Relaxed structures: TiCo2

One point defect at a time was put into TiCo2: Ti vacancy; Co-on-Ti antisite; Ti-on-Co antisite. The perfect cell has 24 atoms. Its lattice was held, and the atoms relaxed.

A neutral Ti vacancy in TiCo2 (Fd-3m), 24-atom cell, relaxed in PBEsol (VASP):
{"group": "P-43m", "cell": {"a": 6.544}, "sites": [["Co", "4e", 0.3765, 0.3765, 0.6235], ["Co", "12i", 0.1284, 0.1284, 0.6212], ["Ti", "3c", 0, 0.5, 0.5], ["Ti", "4e", 0.2277, 0.2277, 0.2277]]}

A neutral Ti vacancy in TiCo2 (Fd-3m), 24-atom cell, relaxed in PBE (CP2K):
{"group": "P-43m", "cell": {"a": 6.637}, "sites": [["Co", "4e", 0.3764, 0.3764, 0.6236], ["Co", "12i", 0.1284, 0.1284, 0.621], ["Ti", "3c", 0, 0.5, 0.5], ["Ti", "4e", 0.226, 0.226, 0.226]]}

A neutral Ti-on-Co antisite in TiCo2 (Fd-3m), 24-atom cell, relaxed in PBEsol (VASP):
{"group": "R-3m", "cell": {"a": 9.255, "c": 11.335}, "sites": [["Co", "9e", 0, 0.5, 0], ["Co", "18g", 0, 0.2498, 0.5], ["Co", "18h", 0.0849, 0.1698, 0.1671], ["Ti", "3a", 0, 0, 0], ["Ti", "6c", 0, 0, 0.3769], ["Ti", "18h", 0.0108, 0.5054, 0.3748]]}

A neutral Ti-on-Co antisite in TiCo2 (Fd-3m), 24-atom cell, relaxed in PBE (CP2K):
{"group": "R-3m", "cell": {"a": 9.386, "c": 11.495}, "sites": [["Co", "9e", 0, 0.5, 0], ["Co", "18g", 0, 0.2498, 0.5], ["Co", "18h", 0.0848, 0.1697, 0.1668], ["Ti", "3a", 0, 0, 0], ["Ti", "6c", 0, 0, 0.3771], ["Ti", "18h", 0.0114, 0.5057, 0.3748]]}
